Relaxed structures: YSi3

In YSi3, one Si atom in 24 (site 2 of 2) was replaced by As or Sn. All runs used one cell of 32 atoms, in which the atoms and the lattice relaxed.

YSi3 (I4/mmm), relaxed in r2SCAN+rVV10:
{"group": "I4/mmm", "cell": {"a": 7.196, "c": 10.829}, "sites": [["Si", "8i", 0, 0.3284, 0], ["Si", "16m", 0.1865, 0.1865, 0.3894], ["Y", "4d", 0, 0.5, 0.25], ["Y", "4e", 0, 0, 0.1715]]}

As substituting for Si (site 2 of 2) in YSi3 (I4/mmm), 1 in 24, relaxed in r2SCAN:
32
Lattice="-0.0058 7.2486 0.001 7.2486 -0.0058 0.001 -0.0016 -0.0016 -10.8395" pbc="T T T"
Si 7.241 4.851 -10.83
Si 4.851 7.241 -10.83
Si 2.274 2.274 -9.671
Si 4.959 2.253 -9.638
Si 2.253 4.959 -9.638
Si 4.979 4.979 -9.631
Y 7.228 7.228 -8.956
Y 7.21 3.604 -8.136
Y 3.604 7.21 -8.136
Y 3.614 3.614 -7.269
As 1.422 1.422 -6.704
Si 5.815 1.374 -6.638
Si 1.374 5.815 -6.638
Si 5.894 5.894 -6.61
Si 3.698 1.242 -5.38
Si 6.009 3.623 -5.413
Si 1.242 3.698 -5.38
Si 3.623 6.009 -5.413
Si 5.923 1.342 -4.221
Si 1.367 1.367 -4.215
Si 1.342 5.923 -4.221
Si 5.895 5.895 -4.217
Y 3.624 3.624 -3.556
Y 7.241 3.629 -2.707
Y 3.629 7.241 -2.707
Y 7.23 7.23 -1.848
Si 2.243 2.243 -1.222
Si 4.967 2.268 -1.193
Si 2.268 4.967 -1.193
Si 4.96 4.96 -1.182
Si 7.232 2.373 -0.001
Si 2.373 7.232 -0.001

As substituting for Si (site 2 of 2) in YSi3 (I4/mmm), 1 in 24, relaxed in PBEsol:
32
Lattice="-0.0018 7.1833 0.0005 7.1833 -0.0018 0.0005 -0.0008 -0.0008 -10.7018" pbc="T T T"
Si 7.178 4.826 -10.696
Si 4.826 7.178 -10.696
Si 4.919 2.242 -9.485
Si 2.264 2.264 -9.526
Si 2.242 4.919 -9.485
Si 4.932 4.932 -9.48
Y 7.168 7.168 -8.863
Y 7.155 3.577 -8.032
Y 3.577 7.155 -8.032
Y 3.582 3.582 -7.168
As 1.39 1.39 -6.631
Si 5.775 1.357 -6.586
Si 1.357 5.775 -6.586
Si 5.849 5.849 -6.557
Si 3.654 1.243 -5.312
Si 5.944 3.592 -5.347
Si 1.243 3.654 -5.312
Si 3.592 5.944 -5.347
Si 5.867 1.333 -4.137
Si 1.368 1.368 -4.1
Si 5.847 5.847 -4.135
Si 1.333 5.867 -4.137
Y 3.593 3.593 -3.524
Y 7.174 3.6 -2.674
Y 3.6 7.174 -2.674
Y 7.173 7.173 -1.818
Si 2.228 2.228 -1.247
Si 4.92 2.25 -1.209
Si 2.25 4.92 -1.209
Si 4.918 4.918 -1.198
Si 7.172 2.343 -0.002
Si 2.343 7.172 -0.002

As substituting for Si (site 2 of 2) in YSi3 (I4/mmm), 1 in 24, relaxed in r2SCAN+rVV10:
32
Lattice="-0.0047 7.2295 0.002 7.2295 -0.0047 0.002 -0.003 -0.003 -10.8133" pbc="T T T"
Si 7.22 4.842 -10.801
Si 4.842 7.22 -10.801
Si 4.946 2.245 -9.609
Si 2.268 2.268 -9.643
Si 2.245 4.946 -9.609
Si 4.966 4.966 -9.604
Y 7.211 7.211 -8.933
Y 7.19 3.594 -8.116
Y 3.594 7.19 -8.116
Y 3.606 3.606 -7.252
As 1.418 1.418 -6.689
Si 5.799 1.367 -6.624
Si 1.367 5.799 -6.624
Si 5.881 5.881 -6.597
Si 3.685 1.241 -5.368
Si 5.991 3.614 -5.397
Si 1.241 3.685 -5.368
Si 3.614 5.991 -5.397
Si 5.907 1.34 -4.206
Si 1.361 1.361 -4.199
Si 1.34 5.907 -4.206
Si 5.876 5.876 -4.202
Y 3.612 3.612 -3.546
Y 7.224 3.621 -2.699
Y 3.621 7.224 -2.699
Y 7.21 7.21 -1.842
Si 2.237 2.237 -1.222
Si 4.957 2.263 -1.193
Si 4.948 4.948 -1.184
Si 2.263 4.957 -1.193
Si 7.215 2.366 -0.001
Si 2.366 7.215 -0.001

Sn substituting for Si (site 2 of 2) in YSi3 (I4/mmm), 1 in 24, relaxed in r2SCAN:
32
Lattice="-0.0081 7.2844 0.0118 7.2844 -0.0081 0.0118 -0.0176 -0.0176 -10.8728" pbc="T T T"
Si 7.255 2.361 -10.849
Si 2.361 7.255 -10.849
Si 2.248 2.248 -9.677
Si 4.98 2.264 -9.67
Si 4.938 4.938 -9.674
Si 2.264 4.98 -9.67
Y 7.191 7.191 -9.064
Y 7.237 3.681 -8.168
Y 3.681 7.237 -8.168
Y 3.622 3.622 -7.277
Sn 1.297 1.297 -6.698
Si 5.823 1.408 -6.65
Si 1.408 5.823 -6.65
Si 5.894 5.894 -6.612
Si 6.037 3.645 -5.417
Si 3.645 6.037 -5.417
Si 3.701 1.237 -5.346
Si 1.237 3.701 -5.346
Si 5.926 1.345 -4.226
Si 1.345 5.926 -4.226
Si 5.957 5.957 -4.222
Si 1.461 1.461 -4.071
Y 3.659 3.659 -3.533
Y 7.24 3.633 -2.687
Y 3.633 7.24 -2.687
Y 0.014 0.014 -1.867
Si 4.98 2.246 -1.195
Si 2.275 2.275 -1.215
Si 2.246 4.98 -1.195
Si 5.002 5.002 -1.183
Si 7.267 4.866 -0.016
Si 4.866 7.267 -0.016

Sn substituting for Si (site 2 of 2) in YSi3 (I4/mmm), 1 in 24, relaxed in PBEsol:
32
Lattice="-0.0071 7.2176 0.0116 7.2176 -0.0071 0.0116 -0.0173 -0.0173 -10.7351" pbc="T T T"
Si 2.243 2.243 -9.534
Si 4.922 2.237 -9.517
Si 2.237 4.922 -9.517
Si 4.899 4.899 -9.524
Y 7.135 7.135 -8.953
Y 7.162 3.634 -8.065
Y 3.634 7.162 -8.065
Y 3.596 3.596 -7.172
Sn 1.287 1.287 -6.611
Si 5.762 1.385 -6.611
Si 1.385 5.762 -6.611
Si 5.865 5.865 -6.559
Si 3.672 1.241 -5.28
Si 5.97 3.614 -5.346
Si 1.241 3.672 -5.28
Si 3.614 5.97 -5.346
Si 5.9 1.336 -4.15
Si 1.336 5.9 -4.15
Si 5.9 5.9 -4.146
Si 1.445 1.445 -3.961
Y 3.619 3.619 -3.504
Y 7.179 3.616 -2.654
Y 3.616 7.179 -2.654
Y 0.002 0.002 -1.83
Si 2.239 2.239 -1.244
Si 4.936 2.237 -1.209
Si 2.237 4.936 -1.209
Si 4.935 4.935 -1.193
Si 7.204 2.344 0.015
Si 7.198 4.833 -0.008
Si 2.344 7.204 0.015
Si 4.833 7.198 -0.008

Sn substituting for Si (site 2 of 2) in YSi3 (I4/mmm), 1 in 24, relaxed in r2SCAN+rVV10:
32
Lattice="-0.0072 7.2667 0.0119 7.2667 -0.0072 0.0119 -0.0177 -0.0177 -10.8434" pbc="T T T"
Si 7.237 2.354 -10.818
Si 2.354 7.237 -10.818
Si 2.24 2.24 -9.646
Si 4.969 2.257 -9.639
Si 4.926 4.926 -9.644
Si 2.257 4.969 -9.639
Y 7.175 7.175 -9.037
Y 7.22 3.673 -8.145
Y 3.673 7.22 -8.145
Y 3.613 3.613 -7.255
Sn 1.297 1.297 -6.683
Si 5.811 1.405 -6.639
Si 1.405 5.811 -6.639
Si 5.883 5.883 -6.597
Si 6.021 3.638 -5.403
Si 3.638 6.021 -5.403
Si 3.694 1.237 -5.332
Si 1.237 3.694 -5.332
Si 5.914 1.342 -4.211
Si 1.342 5.914 -4.211
Si 5.943 5.943 -4.206
Si 1.456 1.456 -4.056
Y 3.651 3.651 -3.528
Y 7.222 3.626 -2.68
Y 3.626 7.222 -2.68
Y 0.013 0.013 -1.859
Si 4.968 2.241 -1.195
Si 2.267 2.267 -1.217
Si 2.241 4.968 -1.195
Si 4.989 4.989 -1.184
Si 7.249 4.856 -0.015
Si 4.856 7.249 -0.015
